Relaxed structures: W3MoGe2Si6

The amount of Zn in W3MoGe2Si6 was varied, by putting it in place of one Si atom (next to 2 Ge, 3 Si and 5 W) in cells of 24 and 12 atoms. In each cell the atoms and the lattice relaxed.

W3MoGe2Si6 (Imm2), relaxed in r2SCAN (VASP):
{"group": "Imm2", "cell": {"a": 4.578, "b": 4.58, "c": 15.788}, "sites": [["Ge", "2a", 0, 0, 0.1671], ["Ge", "2b", 0, 0.5, 0.9171], ["Mo", "2a", 0, 0, 0.502], ["Si", "2a", 0, 0, 0.3326], ["Si", "2a", 0, 0, 0.668], ["Si", "2a", 0, 0, 0.8307], ["Si", "2b", 0, 0.5, 0.0824], ["Si", "2b", 0, 0.5, 0.4182], ["Si", "2b", 0, 0.5, 0.5806], ["W", "2a", 0, 0, 0.9996], ["W", "2b", 0, 0.5, 0.252], ["W", "2b", 0, 0.5, 0.7496]]}

Zn substituting for Si (next to 2 Ge, 3 Si and 5 W) in W3MoGe2Si6 (Imm2), 8.33% Zn, relaxed in PBE (VASP):
24
Lattice="4.5991 4.5998 0 4.6029 -4.6036 0 -2.2995 -2.2999 -8.041" pbc="T T T"
W 2.301 -2.302 -8.03
Si 2.3 -4.627 -6.719
Ge -0.027 -2.302 -6.695
Ge 4.63 -2.302 -6.695
Si 2.303 0.024 -6.719
Zn 2.3 2.3 -5.373
Si 2.301 -2.302 -5.341
Si 0 0 -5.347
Si 4.601 -0.002 -5.346
W 2.302 -4.551 -4.024
W 0.051 -2.302 -3.986
W 4.552 -2.302 -3.986
W 2.301 -0.053 -4.024
Si 2.3 2.3 -2.761
Si 2.301 -2.302 -2.674
Ge 0 0 -2.68
Ge 4.601 -0.002 -2.673
Si 4.605 -2.298 -1.302
Si 2.305 0.003 -1.326
Si 6.897 -0.007 -1.326
Si 4.597 2.295 -1.302
Mo 2.3 2.3 -0.05
Mo 2.301 -2.302 -0.026
W 0 0 -0.046

Zn substituting for Si (next to 2 Ge, 3 Si and 5 W) in W3MoGe2Si6 (Imm2), 16.7% Zn, relaxed in PBE (VASP):
12
Lattice="0 -4.594 0 -4.592 0 0 2.296 -2.297 -8.1259" pbc="T T T"
Si -2.296 -4.594 -6.785
Ge 0 -2.297 -6.755
Zn -2.296 -2.297 -5.464
Si 0 -4.594 -5.378
W -2.296 -4.594 -4.03
W 0 -2.297 -3.996
Si -2.296 -2.297 -2.766
Ge 0 -4.594 -2.698
Si -2.296 -4.594 -1.344
Si 0 -2.297 -1.322
W 0 -4.594 -0.046
Mo -2.296 -2.297 -0.046

Zn substituting for Si (next to 2 Ge, 3 Si and 5 W) in W3MoGe2Si6 (Imm2), 16.7% Zn, relaxed in r2SCAN (VASP):
12
Lattice="0 -4.5632 0 -4.5606 0 0 2.2803 -2.2816 -8.048" pbc="T T T"
Si -2.28 -4.563 -6.718
Ge 0 -2.282 -6.689
Zn -2.28 -2.282 -5.408
Si 0 -4.563 -5.324
W -2.28 -4.563 -3.993
W 0 -2.282 -3.959
Ge 0 -4.563 -2.676
Si -2.28 -2.282 -2.744
Si -2.28 -4.563 -1.334
Si 0 -2.282 -1.309
W 0 -4.563 -0.045
Mo -2.28 -2.282 -0.042
